Relaxed structures: Sb6S2Se3Te4

In Sb6S2Se3Te4, every Sb atom was replaced by In or Bi. Each began in the structure of Sb6S2Se3Te4, and the atoms and the lattice relaxed within its symmetry.

Sb6S2Se3Te4 (Cm), relaxed in PBE+D3(BJ) (GPAW):
{"group": "Cm", "cell": {"a": 21.22, "b": 4.097, "c": 9.838, "beta": 102.97}, "sites": [["S", "2a", 0.003, 0, 0.0066], ["S", "2a", 0.166, 0.5, 0.0039], ["Sb", "2a", 0.0378, 0.5, 0.828], ["Sb", "2a", 0.1331, 0, 0.1884], ["Sb", "2a", 0.1958, 0, 0.8171], ["Sb", "2a", 0.2959, 0.5, 0.1978], ["Sb", "2a", 0.3717, 0.5, 0.7945], ["Sb", "2a", 0.4668, 0, 0.1823], ["Se", "2a", 0.0693, 0, 0.66], ["Se", "2a", 0.2583, 0, 0.3596], ["Se", "2a", 0.4263, 0.5, 0.3401], ["Te", "2a", 0.0963, 0.5, 0.3752], ["Te", "2a", 0.2367, 0.5, 0.6336], ["Te", "2a", 0.3319, 0, 0.9973], ["Te", "2a", 0.411, 0, 0.6156]]}

In6S2Se3Te4 (Cm), held on the lattice of Sb6S2Se3Te4, relaxed in PBE+D3(BJ) (GPAW):
{"group": "Cm", "cell": {"a": 21.222, "b": 4.098, "c": 9.836, "beta": 102.97}, "sites": [["In", "2a", 0.0456, 0.5, 0.8429], ["In", "2a", 0.1227, 0, 0.2124], ["In", "2a", 0.1958, 0, 0.8001], ["In", "2a", 0.2859, 0.5, 0.175], ["In", "2a", 0.3648, 0.5, 0.7738], ["In", "2a", 0.4547, 0, 0.2268], ["S", "2a", 0.0281, 0, 0.0118], ["S", "2a", 0.1835, 0.5, 0.9766], ["Se", "2a", 0.0734, 0, 0.6805], ["Se", "2a", 0.2476, 0, 0.3142], ["Se", "2a", 0.4062, 0.5, 0.3434], ["Te", "2a", 0.084, 0.5, 0.3747], ["Te", "2a", 0.2355, 0.5, 0.6294], ["Te", "2a", 0.3499, 0, 0.9898], ["Te", "2a", 0.4224, 0, 0.6488]]}
